Relaxed structures: SnGe

Biaxial strain was applied to SnGe in the (110) plane. Positive strain is tensile. The atoms and the rest of the lattice relaxed, so that the only stress is the imposed one.

SnGe (I-4m2), unstable to distortion according to a learned potential, relaxed in PBE (VASP):
{"group": "I-4m2", "cell": {"a": 5.555, "c": 3.081}, "sites": [["Ge", "2c", 0, 0.5, 0.25], ["Sn", "2a", 0, 0, 0]]}

SnGe (I-4m2), -1% biaxial strain in the (110) plane, relaxed in PBE (VASP):
{"group": "F222", "cell": {"a": 3.05, "b": 7.777, "c": 7.899}, "sites": [["Ge", "4d", 0.25, 0.25, 0.75], ["Sn", "4a", 0, 0, 0]]}

SnGe (I-4m2), -0.5% biaxial strain in the (110) plane, relaxed in PBE (VASP):
{"group": "F222", "cell": {"a": 3.066, "b": 7.816, "c": 7.877}, "sites": [["Ge", "4d", 0.25, 0.25, 0.75], ["Sn", "4a", 0, 0, 0]]}

SnGe (I-4m2), +0.5% biaxial strain in the (110) plane, relaxed in PBE (VASP):
{"group": "F222", "cell": {"a": 3.096, "b": 7.831, "c": 7.895}, "sites": [["Ge", "4c", 0.25, 0.25, 0.25], ["Sn", "4a", 0, 0, 0]]}

SnGe (I-4m2), +1% biaxial strain in the (110) plane, relaxed in PBE (VASP):
{"group": "F222", "cell": {"a": 3.112, "b": 7.803, "c": 7.934}, "sites": [["Ge", "4c", 0.25, 0.25, 0.25], ["Sn", "4a", 0, 0, 0]]}

SnGe (I-4m2), +1% biaxial strain in the (110) plane, other dimensions held, relaxed in PBE (VASP):
{"group": "F222", "cell": {"a": 3.112, "b": 7.856, "c": 7.934}, "sites": [["Ge", "4c", 0.25, 0.25, 0.25], ["Sn", "4a", 0, 0, 0]]}
